Tetragonal MnWAl2 from first principles

MnWAl2 was derived from MnFeAl2 (P4/mmm; itself made from FeAl by substitution) by replacing Fe by W.

Method
Structure relaxed by PBE in the program GPAW. Also run on that structure: SCAN (VASP). Relaxed separately: the machine-learned potential PET-OMat-S and PBEsol (VASP).

Computing times, on virtual CPUs of a shared server
Method | k-points | One run
PBE (GPAW) | 8×8×11 | 1.8 min on 2 CPUs
PBEsol (VASP) | 8×8×11 | not given
SCAN (VASP) | 8×8×11 | not given
PET-OMat-S | n/a | under 1 s on 1 CPU
One run is the wall time to compute the 4-atom cell from scratch, at fixed geometry with those k-points, plus any analysis of its bands, orbitals and charges, which differs between methods.

The cell's proportions changed by 35% as it relaxed. The density of states is a broadened average over interpolated bands, and can be 20% or more from the value at the Fermi level itself. The formation energy's elemental references include antiferromagnetic fcc Mn. The Fermi velocity is from interpolated bands, which at times puts it 10 to 20% too low. Bulk MnWAl2 was computed with parallel spins. At its relaxed geometry under PBE, one antiparallel start ends about 130 meV per magnetic atom higher, and no other order was tried.

Structure
The crystal is tetragonal (P4/mmm). Its primitive cell in fractional coordinates:
a, b, c = 3.875, 3.875, 3.866 Å; α, β, γ = 90°, 90°, 90°
Al 0 0.5 0
Al 0.5 0 0
Mn 0 0 0.5
W 0.5 0.5 0.5

Stability
At 0 K, PET-OMat-S finds no imaginary vibration in a supercell of 32 atoms.

Properties
Property | PBE | PET-OMat-S | SCAN | PBEsol
Formation energy (eV/atom) | −0.054 | −0.061 | n/a | −0.030
Spin moment per atom (μB) | 0.62 | n/a | 0.75 | 0.60
Volume per atom (Å³) | 14.51 | 14.52 | n/a | 14.02
Bulk modulus (GPa) | n/a | 137 | n/a | n/a
Density of states at E_F (states/eV per atom) | 0.63 | n/a | 0.42 | 0.64
Mean Fermi velocity (10⁵ m/s) | 3.6 | n/a | 4.2 | 3.7

It has no band gap in PBE, and the states at the Fermi level are mainly Mn d and W d.